Relaxed structures: Ga2AlPAs2

In Ga2AlPAs2, one Al atom in 4 (next to 3 As and 1 P) was replaced by Be or Mg. All runs used one cell of 24 atoms, in which the atoms and the lattice relaxed.

Be substituting for Al (next to 3 As and 1 P) in Ga2AlPAs2 (Pm), 1 in 4, relaxed in PBEsol (VASP):
24
Lattice="6.7752 3.916 0.0033 -6.7752 3.916 -0.0033 0.0048 -3.916 9.6452" pbc="T T T"
As 0.015 0 2.37
As -3.399 1.959 2.408
As 3.376 1.957 2.412
As 0.017 3.916 2.384
Ga 2.256 0 3.327
Ga -1.12 1.955 3.285
Ga 5.656 1.961 3.289
Ga 2.264 3.916 3.363
P 2.246 0 5.668
As -1.178 1.832 5.695
As 5.597 2.084 5.698
P 2.368 3.916 5.704
Be -2.331 0 6.394
Al -5.607 1.927 6.422
Al 1.168 1.989 6.426
Al -2.267 3.916 6.368
As -2.258 0 8.652
P 1.144 -1.952 8.807
As 4.51 0 8.821
P 1.144 1.952 8.807
Ga -3.416 -1.917 9.615
Ga -6.714 0 9.574
Ga 0.016 0 9.571
Ga -3.416 1.917 9.615

Mg substituting for Al (next to 3 As and 1 P) in Ga2AlPAs2 (Pm), 1 in 4, relaxed in PBEsol (VASP):
24
Lattice="6.9206 3.9239 -0.0168 -6.9206 3.9239 0.0168 -0.0237 -3.9239 9.7758" pbc="T T T"
Ga 3.402 1.956 0.025
Ga 3.402 5.892 0.025
As 0.025 0 2.389
As 0.047 3.924 2.366
As -3.495 1.944 2.496
As 3.425 1.98 2.479
Ga -1.154 1.98 3.235
Ga -1.154 5.868 3.235
Ga 2.286 0 3.354
Ga 2.26 3.924 3.392
As 5.822 1.914 5.63
As -1.098 2.01 5.647
P 2.276 0 5.729
P 2.2 3.924 5.709
Mg -2.41 0 6.526
Al 4.538 0 6.475
Al -5.741 1.945 6.543
Al 1.18 1.979 6.526
P 1.155 -1.96 8.923
As 4.588 0 8.945
P 1.155 1.96 8.923
As -2.325 0 9.058
Ga -6.884 0 9.715
Ga 0.032 0 9.707
